Relaxed structures: Cd2Hg2SeTe3

In Cd2Hg2SeTe3, one Hg atom in 8 (next to 4 Te) was replaced by Al, In or Sb. All runs used one cell of 32 atoms, in which the atoms and the lattice relaxed.

Al substituting for Hg (next to 4 Te) in Cd2Hg2SeTe3 (R3m), 1 in 8, relaxed in r2SCAN:
{"group": "R3m", "cell": {"a": 9.171, "c": 44.448}, "sites": [["Al", "3a", 0, 0, 0.2513], ["Cd", "3a", 0, 0, 0.4975], ["Cd", "3a", 0, 0, 0.7456], ["Cd", "9b", 0.0011, 0.5006, 0.7463], ["Cd", "9b", 0.0013, 0.5007, 0.4991], ["Hg", "3a", 0, 0, 0.006], ["Hg", "9b", 0.0028, 0.5014, 0.0055], ["Hg", "9b", 0.1695, 0.3391, 0.5842], ["Se", "3a", 0, 0, 0.6854], ["Se", "9b", 0.0005, 0.5003, 0.6868], ["Te", "3a", 0, 0, 0.1909], ["Te", "3a", 0, 0, 0.4343], ["Te", "3a", 0, 0, 0.9409], ["Te", "9b", 0.0021, 0.5011, 0.187], ["Te", "9b", 0.017, 0.5085, 0.9382], ["Te", "9b", 0.1668, 0.3335, 0.7688]]}

Al substituting for Hg (next to 4 Te) in Cd2Hg2SeTe3 (R3m), 1 in 8, relaxed in PBE:
{"group": "R3m", "cell": {"a": 9.259, "c": 45.006}, "sites": [["Al", "3a", 0, 0, 0.2488], ["Cd", "3a", 0, 0, 0.0025], ["Cd", "3a", 0, 0, 0.754], ["Cd", "9b", 0.1672, 0.3344, 0.0867], ["Cd", "9b", 0.1673, 0.3346, 0.3342], ["Hg", "3a", 0, 0, 0.4943], ["Hg", "9b", 0.006, 0.503, 0.2495], ["Hg", "9b", 0.1681, 0.3361, 0.8282], ["Se", "3a", 0, 0, 0.814], ["Se", "9b", 0.1669, 0.3339, 0.1461], ["Te", "3a", 0, 0, 0.0654], ["Te", "3a", 0, 0, 0.309], ["Te", "3a", 0, 0, 0.5592], ["Te", "9b", 0.0004, 0.5002, 0.0643], ["Te", "9b", 0.1677, 0.3355, 0.6465], ["Te", "9b", 0.1753, 0.3507, 0.8952]]}

In substituting for Hg (next to 4 Te) in Cd2Hg2SeTe3 (R3m), 1 in 8, relaxed in r2SCAN:
{"group": "R3m", "cell": {"a": 9.209, "c": 44.608}, "sites": [["Cd", "3a", 0, 0, 0.0022], ["Cd", "3a", 0, 0, 0.7539], ["Cd", "9b", 0.1667, 0.3334, 0.087], ["Cd", "9b", 0.1681, 0.3362, 0.335], ["Hg", "3a", 0, 0, 0.4939], ["Hg", "9b", 0.0074, 0.5037, 0.2496], ["Hg", "9b", 0.1673, 0.3345, 0.8271], ["In", "3a", 0, 0, 0.2479], ["Se", "3a", 0, 0, 0.8135], ["Se", "9b", 0.1668, 0.3335, 0.1465], ["Te", "3a", 0, 0, 0.0654], ["Te", "3a", 0, 0, 0.3122], ["Te", "3a", 0, 0, 0.5593], ["Te", "9b", 0.0004, 0.5002, 0.0651], ["Te", "9b", 0.0018, 0.5009, 0.5604], ["Te", "9b", 0.1672, 0.3344, 0.6466]]}

In substituting for Hg (next to 4 Te) in Cd2Hg2SeTe3 (R3m), 1 in 8, relaxed in PBE:
{"group": "R3m", "cell": {"a": 9.298, "c": 45.18}, "sites": [["Cd", "3a", 0, 0, 0.0022], ["Cd", "3a", 0, 0, 0.7536], ["Cd", "9b", 0.1667, 0.3335, 0.0868], ["Cd", "9b", 0.1682, 0.3363, 0.335], ["Hg", "3a", 0, 0, 0.4943], ["Hg", "9b", 0.007, 0.5035, 0.2499], ["Hg", "9b", 0.1673, 0.3346, 0.8275], ["In", "3a", 0, 0, 0.2482], ["Se", "3a", 0, 0, 0.8131], ["Se", "9b", 0.1668, 0.3336, 0.146], ["Te", "3a", 0, 0, 0.0652], ["Te", "3a", 0, 0, 0.3124], ["Te", "3a", 0, 0, 0.5595], ["Te", "9b", 0.0004, 0.5002, 0.0648], ["Te", "9b", 0.0021, 0.5011, 0.5604], ["Te", "9b", 0.1672, 0.3344, 0.6467]]}

Sb substituting for Hg (next to 4 Te) in Cd2Hg2SeTe3 (R3m), 1 in 8, relaxed in r2SCAN:
{"group": "R3m", "cell": {"a": 9.192, "c": 45.277}, "sites": [["Cd", "3a", 0, 0, 0.0019], ["Cd", "3a", 0, 0, 0.755], ["Cd", "9b", 0.0003, 0.5002, 0.7534], ["Cd", "9b", 0.1688, 0.3376, 0.3367], ["Hg", "3a", 0, 0, 0.4944], ["Hg", "9b", 0.0094, 0.5047, 0.2507], ["Hg", "9b", 0.1683, 0.3366, 0.8253], ["Sb", "3a", 0, 0, 0.2475], ["Se", "3a", 0, 0, 0.8134], ["Se", "9b", 0.1671, 0.3342, 0.1455], ["Te", "3a", 0, 0, 0.0646], ["Te", "3a", 0, 0, 0.3179], ["Te", "3a", 0, 0, 0.559], ["Te", "9b", 0.0003, 0.5002, 0.3134], ["Te", "9b", 0.0117, 0.5058, 0.5579], ["Te", "9b", 0.1679, 0.3359, 0.3991]]}

Sb substituting for Hg (next to 4 Te) in Cd2Hg2SeTe3 (R3m), 1 in 8, relaxed in PBE:
{"group": "R3m", "cell": {"a": 9.288, "c": 45.743}, "sites": [["Cd", "3a", 0, 0, 0.2456], ["Cd", "3a", 0, 0, 0.9979], ["Cd", "9b", 0.0041, 0.502, 0.9969], ["Cd", "9b", 0.1668, 0.3337, 0.5802], ["Hg", "3a", 0, 0, 0.5052], ["Hg", "9b", 0.0032, 0.5016, 0.5074], ["Hg", "9b", 0.1713, 0.3427, 0.0825], ["Sb", "3a", 0, 0, 0.7522], ["Se", "3a", 0, 0, 0.1871], ["Se", "9b", 0.0008, 0.5004, 0.188], ["Te", "3a", 0, 0, 0.4408], ["Te", "3a", 0, 0, 0.683], ["Te", "3a", 0, 0, 0.9354], ["Te", "9b", 0, 0.5, 0.6865], ["Te", "9b", 0.0018, 0.5009, 0.9345], ["Te", "9b", 0.1723, 0.3446, 0.775]]}
